Crystal record: In4Ga2AlP7 (R3m)

The starting structure is that of InP (F-43m), with 2/7 of the In replaced by Ga and 1/7 of the In replaced by Al in one ordered arrangement.

How was it computed?
VASP relaxed the cell in r2SCAN, with PBE PAW potentials (Al, P, Ga_d, In_d), a 450 eV cutoff, Gaussian smearing of 0.02 eV. That geometry also served for the hybrid HSE06 (VASP). A copy was also relaxed with PBEsol (VASP).

Computing times, on virtual CPUs of a shared Intel Xeon server
Method | k-points | One run
r2SCAN (VASP) | 7×7×7 | 3.6 min on 8 CPUs
PBEsol (VASP) | 7×7×7 | 3.2 min on 4 CPUs
SCAN+rVV10 (VASP) | 7×7×7 | 6.8 min on 6 CPUs
HSE06 (VASP) | 4×4×4 | 24 min on 16 CPUs
One run is the wall time to compute the 14-atom cell from scratch, at fixed geometry with those k-points, plus any analysis of its bands, orbitals and charges, which differs between methods.

The formation energy's elemental references include orthorhombic P.

What does the calculation predict?
Property | r2SCAN | HSE06 | PBEsol
Band gap (eV) | 1.14 | 1.59 | 0.72
Formation energy (eV/atom) | −0.430 | n/a | −0.282
Volume per atom (Å³) | 23.35 | n/a | 23.12
Harmonic-mean electron mass (m_e) | 0.126 | n/a | 0.095
Harmonic-mean hole mass (m_e) | 0.23 | n/a | 0.18

In r2SCAN the gap is direct; the valence edge is mainly P p; the conduction edge is mainly Ga s and P s. mBJ in the program VASP has no result, as it failed a test of convergence.

What is known of its stability?
At 0 K, PBEsol finds no imaginary vibration at the zone centre.

Where are the atoms?
The crystal is trigonal, R3m (No. 160, hexagonal axes), with a = 4.038 Å, c = 69.473 Å. Its sites are Al 3a (0, 0, 0.8563); P 3a (0, 0, 0.0348), 3a (0, 0, 0.7516), 3a (0, 0, 0.4626), 3a (0, 0, 0.1795), 3a (0, 0, 0.8902), 3a (0, 0, 0.6069), 3a (0, 0, 0.3238); Ga 3a (0, 0, 0.0009), 3a (0, 0, 0.4287); In 3a (0, 0, 0.7148), 3a (0, 0, 0.1426), 3a (0, 0, 0.5703), 3a (0, 0, 0.2870).